Crystal record: Ta4SeS7 (Pm)

This crystal was built from TaSe2 (R3m) by replacing 87.5% of the Se by S in an ordered pattern.

Structure relaxed by r2SCAN+D3(BJ) in the program VASP. Relaxed separately: rev-vdW-DF2 (VASP).

Computing times, on virtual CPUs of a shared AMD EPYC server
Method | k-points | One run
r2SCAN+D3(BJ) (VASP) | 9×5×3 | not given
r2SCAN+D3(BJ) (GPAW) | 9×5×3 | 3.8 min on 8 CPUs
rev-vdW-DF2 (VASP) | 9×5×3 | not given
mTASK (VASP) | 9×5×3 | not given
One run is the wall time to compute the 12-atom cell from scratch, at fixed geometry with those k-points, plus any analysis of its bands, orbitals and charges, which differs between methods.

The formation energy's elemental references include the S8 molecule. The density of states is a broadened average over interpolated bands, and can be 20% or more from the value at the Fermi level itself.

The crystal is monoclinic (Pm). Its primitive cell in fractional coordinates:
a, b, c = 3.361, 5.823, 12.199 Å; α, β, γ = 99.08°, 90°, 90°
S 0 0.2917 0.8729
S 0.5 0.7902 0.8723
S 0.5 0.9598 0.3737
S 0.5 0.0474 0.6337
S 0 0.5385 0.6263
S 0 0.7089 0.125
S 0.5 0.2076 0.1243
Se 0 0.4536 0.3645
Ta 0 0.9995 0.9981
Ta 0.5 0.4999 0.9993
Ta 0 0.1554 0.5032
Ta 0.5 0.6801 0.5037

Method | Formation energy (eV/atom) | Volume per atom (Å³) | Density of states within 0.4 eV of E_F (states/eV per atom)
r2SCAN+D3(BJ) | −1.217 | 19.65 | 0.48
rev-vdW-DF2 | −1.147 | 19.48 | 0.52

It has no band gap in r2SCAN+D3(BJ), and the states at the Fermi level are mainly Ta d.